Relaxed structures: Mg5ZnO6

In Mg5ZnO6, every Mg atom was replaced by Ca or Cd. Each began in the structure of Mg5ZnO6, and the atoms and the lattice relaxed within its symmetry.

Mg5ZnO6 (P-3m1), relaxed in LDA (VASP):
{"group": "P-3m1", "cell": {"a": 2.953, "c": 14.435}, "sites": [["Mg", "1a", 0, 0, 0], ["Mg", "2d", "1/3", "2/3", 0.1662], ["Mg", "2d", "1/3", "2/3", 0.6675], ["O", "2c", 0, 0, 0.2493], ["O", "2d", "1/3", "2/3", 0.4138], ["O", "2d", "1/3", "2/3", 0.9169], ["Zn", "1b", 0, 0, 0.5]]}

Mg5ZnO6 (P-3m1), relaxed in PBEsol (CP2K):
{"group": "P-3m1", "cell": {"a": 2.997, "c": 14.651}, "sites": [["Mg", "1a", 0, 0, 0], ["Mg", "2d", "1/3", "2/3", 0.1666], ["Mg", "2d", "1/3", "2/3", 0.6668], ["O", "2c", 0, 0, 0.2498], ["O", "2d", "1/3", "2/3", 0.4143], ["O", "2d", "1/3", "2/3", 0.9167], ["Zn", "1b", 0, 0, 0.5]]}

Ca5ZnO6 (P-3m1), relaxed in LDA (VASP):
{"group": "P-3m1", "cell": {"a": 3.291, "c": 15.885}, "sites": [["Ca", "1a", 0, 0, 0], ["Ca", "2d", "1/3", "2/3", 0.1731], ["Ca", "2d", "1/3", "2/3", 0.6538], ["O", "2c", 0, 0, 0.2595], ["O", "2d", "1/3", "2/3", 0.4298], ["O", "2d", "1/3", "2/3", 0.9135], ["Zn", "1b", 0, 0, 0.5]]}

Cd5ZnO6 (P-3m1), relaxed in LDA (VASP):
{"group": "P-3m1", "cell": {"a": 3.234, "c": 15.98}, "sites": [["Cd", "1a", 0, 0, 0], ["Cd", "2d", "1/3", "2/3", 0.1716], ["Cd", "2d", "1/3", "2/3", 0.6567], ["O", "2c", 0, 0, 0.2576], ["O", "2d", "1/3", "2/3", 0.4307], ["O", "2d", "1/3", "2/3", 0.9141], ["Zn", "1b", 0, 0, 0.5]]}

Cd5ZnO6 (P-3m1), relaxed in PBEsol (CP2K):
{"group": "P-3m1", "cell": {"a": 3.276, "c": 16.166}, "sites": [["Cd", "1a", 0, 0, 0], ["Cd", "2d", "1/3", "2/3", 0.1715], ["Cd", "2d", "1/3", "2/3", 0.6569], ["O", "2c", 0, 0, 0.2574], ["O", "2d", "1/3", "2/3", 0.4304], ["O", "2d", "1/3", "2/3", 0.9142], ["Zn", "1b", 0, 0, 0.5]]}
